Tetragonal Sc2MoO6 from first principles

The starting structure is a calculated one from the Alexandria database (agm003484954).

How was it computed?
Our DFT code relaxed the cell in HSE06, with our DFT code's soft PAW datasets, plane waves to 420 eV, Gaussian smearing of 0.02 eV. That geometry also served for PBEsol+U (VASP; U = 3.5 eV on Mo d). A copy was also relaxed with r2SCAN (our DFT code) and the machine-learned potential MACE-MPA-0.

Computing times, on virtual CPUs of a shared AMD EPYC server
Method | k-points | One run
HSE06 (our DFT code) | 5×5×3 | 47 s on 2 CPUs
r2SCAN (our DFT code) | 5×5×3 | 30 s on 1 CPU
PBEsol+U (VASP) | 5×5×3 | not given
r2SCAN+D3(BJ)-ATM (our DFT code) | 5×5×3 | 18 s on 1 CPU
SCAN+rVV10 (VASP) | 5×5×3 | not given
HISS (our DFT code) | 3×3×2 | 50 s on 1 CPU
MACE-MPA-0 | n/a | under 1 s on 1 CPU
One run is the wall time to compute the 18-atom cell from scratch, at fixed geometry with those k-points, plus any analysis of its bands, orbitals and charges, which differs between methods. Semilocal runs correct the energies, forces and stresses of HISS (our DFT code) for a coarse k-mesh, and a single run's time leaves them out.

What does the calculation predict?
Property | Method and value
Band gap (eV) | HSE06 gives 3.16, r2SCAN gives 2.14, PBEsol+U gives 2.08
Formation energy (eV/atom) | HSE06 gives −2.902, r2SCAN gives −3.067
Volume per atom (Å³) | HSE06 gives 11.59, r2SCAN gives 11.68, MACE-MPA-0 gives 12.12
Bulk modulus (GPa) | MACE-MPA-0 gives 182
Harmonic-mean hole mass (m_e) | r2SCAN gives 2.21
Shear modulus (GPa) | MACE-MPA-0 gives 76
Highest TO phonon at Γ (cm⁻¹) | MACE-MPA-0 gives 778

What is known of its stability?
At 0 K, PBEsol in our DFT code finds no imaginary vibration at the zone centre.

Where are the atoms?
data_Sc2MoO6
_symmetry_space_group_name_H-M 'P42/mnm'
_symmetry_Int_Tables_number 136
_cell_length_a 4.742
_cell_length_b 4.742
_cell_length_c 9.28
_cell_angle_alpha 90
_cell_angle_beta 90
_cell_angle_gamma 90
loop_
_atom_site_label
_atom_site_fract_x
_atom_site_fract_y
_atom_site_fract_z
O1 0.2864 0.2864 0
O2 0.3112 0.3112 0.3479
Sc1 0 0 0.3334
Mo1 0 0 0

Sc has 6 O at 2.09 to 2.11 Å; Mo has 6 O at 1.90 to 1.92 Å.